Relaxed structures: HgTl2SnI4

One point defect at a time was put into HgTl2SnI4: Sn-on-I antisite (4-fold site); I interstitial; He interstitial. The perfect cell has 24 atoms. Its lattice was held, and the atoms relaxed.

A neutral Sn-on-I antisite (4-fold site) in HgTl2SnI4 (C2/m), 24-atom cell, spin-polarized, relaxed in r2SCAN:
24
Lattice="3.7793 0 -9.3076 7.2802 -7.0671 -0.0267 -7.2802 -7.0671 0.0267" pbc="T T T"
Hg 2.692 -8.811 -8.513
Hg 2.692 -5.323 -8.513
Tl 5.631 -11.422 -8.118
Tl 5.631 -2.713 -8.118
I 1.063 -11.814 -7.684
I 1.063 -2.32 -7.684
Sn 0.147 -7.067 -7.562
Tl 5.903 -7.067 -7.313
I -2.326 -7.067 -5.605
I 3.759 -9.071 -5.139
I 3.759 -5.064 -5.139
Sn 1.45 -7.067 -4.841
Sn 2.171 -11.821 -4.671
Sn 2.171 -2.313 -4.671
I 7.455 -7.067 -4.027
I -0.055 -10.061 -3.905
I -0.055 -4.073 -3.905
Tl -1.007 -7.067 -2.129
Tl 5.105 -9.062 -1.862
Tl 5.105 -5.073 -1.862
I -3.926 -9.284 -1.779
I -3.926 -4.85 -1.779
I 2.405 -7.067 -1.325
Hg -6.944 -7.067 -0.176

A neutral Sn-on-I antisite (4-fold site) in HgTl2SnI4 (C2/m), 24-atom cell, spin-polarized, relaxed in PBEsol:
24
Lattice="3.6683 0 -9.1329 6.9609 -6.9669 -0.069 -6.9609 -6.9669 0.069" pbc="T T T"
Hg 2.661 -8.786 -8.245
Hg 2.661 -5.148 -8.245
Tl 5.259 -11.196 -7.882
Tl 5.259 -2.738 -7.882
Sn 0.211 -6.967 -7.623
I 1.012 -11.656 -7.539
I 1.012 -2.278 -7.539
Tl 5.557 -6.967 -7.363
I -2.473 -6.967 -5.437
I 3.754 -8.954 -5.038
I 3.754 -4.98 -5.038
Sn 1.422 -6.967 -4.762
Sn 2.166 -11.678 -4.592
Sn 2.166 -2.256 -4.592
I 7.112 -6.967 -4.036
I -0.052 -9.767 -3.855
I -0.052 -4.167 -3.855
Tl -1.072 -6.967 -1.944
Tl 5.074 -8.986 -1.836
Tl 5.074 -4.948 -1.836
I -3.772 -9.155 -1.62
I -3.772 -4.779 -1.62
I 2.411 -6.967 -1.529
Hg -6.48 -6.967 -0.188

A neutral I interstitial in HgTl2SnI4 (C2/m), 24-atom cell, relaxed in r2SCAN:
25
Lattice="3.7793 0 -9.3076 7.2802 -7.0671 -0.0267 -7.2802 -7.0671 0.0267" pbc="T T T"
I 0.991 -11.144 -7.994
I 0.989 -2.665 -7.994
I 0.948 -6.905 -7.848
Tl 6.015 -6.905 -7.68
Tl -1.641 -9.149 -7.628
Tl -1.642 -4.663 -7.626
Hg 9.327 -6.905 -7.517
I 4.119 -9.103 -5.526
I 4.118 -4.706 -5.526
I -2.888 -6.907 -5.233
Sn 2.006 -6.905 -4.881
Sn 2.129 -11.522 -4.79
Sn 2.127 -2.289 -4.79
I 7.405 -6.904 -4.354
I 0.04 -9.402 -4.118
I 0.038 -4.41 -4.117
Tl 5.491 -9.156 -2.095
Tl 5.491 -4.654 -2.095
I 3.092 -11.606 -1.962
I -4.189 -9.273 -1.935
Tl -1.73 -6.906 -1.87
I 2.967 -6.905 -1.84
I 0.271 -13.972 -0.38
Hg 0.292 -9.262 -0.217
Hg 0.29 -4.548 -0.217

A neutral I interstitial in HgTl2SnI4 (C2/m), 24-atom cell, relaxed in PBEsol:
25
Lattice="3.6683 0 -9.1329 6.9609 -6.9669 -0.069 -6.9609 -6.9669 0.069" pbc="T T T"
I 1.061 -10.908 -7.839
I 1.055 -2.705 -7.84
I 0.934 -6.807 -7.706
Tl 5.367 -11.544 -7.523
Tl -1.59 -9.04 -7.458
Tl 5.7 -6.806 -7.549
Hg 8.848 -6.807 -7.438
I 4.016 -8.995 -5.445
I 4.014 -4.615 -5.445
I -2.754 -6.812 -5.125
Sn 1.922 -6.807 -4.78
Sn 2.058 -11.378 -4.733
Sn 2.052 -2.238 -4.733
I 7.05 -6.804 -4.263
I 0.01 -9.224 -4.018
I 0.005 -4.393 -4.017
Tl 5.275 -9.062 -2.087
Tl 5.277 -4.552 -2.086
I 2.994 -11.505 -1.892
I -3.97 -9.08 -1.823
I 2.838 -6.806 -1.762
Tl -1.505 -6.81 -1.745
I 0.239 -13.774 -0.374
Hg 0.379 -9.185 -0.281
Hg 0.37 -4.43 -0.278

A neutral He interstitial in HgTl2SnI4 (C2/m), 24-atom cell, relaxed in r2SCAN:
25
Lattice="3.7793 0 -9.3076 7.2802 -7.0671 -0.0267 -7.2802 -7.0671 0.0267" pbc="T T T"
Hg 3.094 -9.423 -8.876
I 0.94 -2.356 -7.751
I 0.884 -11.892 -7.692
I 0.884 -6.953 -7.692
Tl 5.738 -7.131 -7.634
Tl -1.543 -4.647 -7.608
Tl -1.454 -9.423 -7.539
I -3.253 -7.058 -5.417
I 4.027 -4.721 -5.443
I 3.991 -9.423 -5.345
Sn 1.953 -11.852 -4.711
Sn 1.953 -6.994 -4.711
Sn 1.977 -2.356 -4.732
I -0.109 -9.423 -4.142
I 7.175 -7.108 -4.096
I -0.105 -4.671 -4.069
Tl 5.267 -9.423 -1.963
Tl -1.75 -7.155 -1.899
Tl 5.53 -4.624 -1.925
I 3.043 -6.834 -1.763
I -4.237 -4.945 -1.736
I 3.007 -2.356 -1.747
He 1.558 -9.423 -1.333
Hg 0.027 -4.659 -0.096
Hg 0.027 -0.053 -0.096

A neutral He interstitial in HgTl2SnI4 (C2/m), 24-atom cell, relaxed in PBEsol:
25
Lattice="3.6683 0 -9.1329 6.9609 -6.9669 -0.069 -6.9609 -6.9669 0.069" pbc="T T T"
Hg 2.94 -9.289 -8.638
I 0.853 -11.724 -7.56
Tl 5.424 -11.533 -7.561
Tl 5.424 -7.045 -7.561
I 0.853 -6.855 -7.56
I 0.928 -2.322 -7.616
Tl -1.457 -9.289 -7.446
I 3.933 -4.675 -5.393
I 3.887 -9.289 -5.275
I -3.028 -6.936 -5.324
Sn 1.894 -11.679 -4.62
Sn 1.894 -6.9 -4.62
Sn 1.945 -2.322 -4.644
I -0.136 -9.289 -4.082
I 6.855 -7.021 -4.033
I -0.105 -4.59 -3.964
Tl 5.144 -9.289 -1.923
Tl -1.517 -11.518 -1.796
Tl -1.517 -7.061 -1.796
I 2.985 -6.719 -1.713
I 2.957 -2.322 -1.696
I -3.976 -4.892 -1.644
He 1.486 -9.289 -1.343
Hg 6.917 -7.007 -0.121
Hg -0.044 -4.604 -0.052
